Relaxed structures: Gd2BiO2

In Gd2BiO2, every Bi atom was replaced by Sc, Mo, In or La. Each began in the structure of Gd2BiO2, and the atoms and the lattice relaxed within its symmetry.

Gd2MoO2 (I4/mmm), held on the lattice of Gd2BiO2, spin-polarized, relaxed in PBEsol (VASP):
{"group": "I4/mmm", "cell": {"a": 3.873, "c": 13.482}, "sites": [["Gd", "4e", 0, 0, 0.3361], ["Mo", "2a", 0, 0, 0], ["O", "4d", 0, 0.5, 0.25]]}
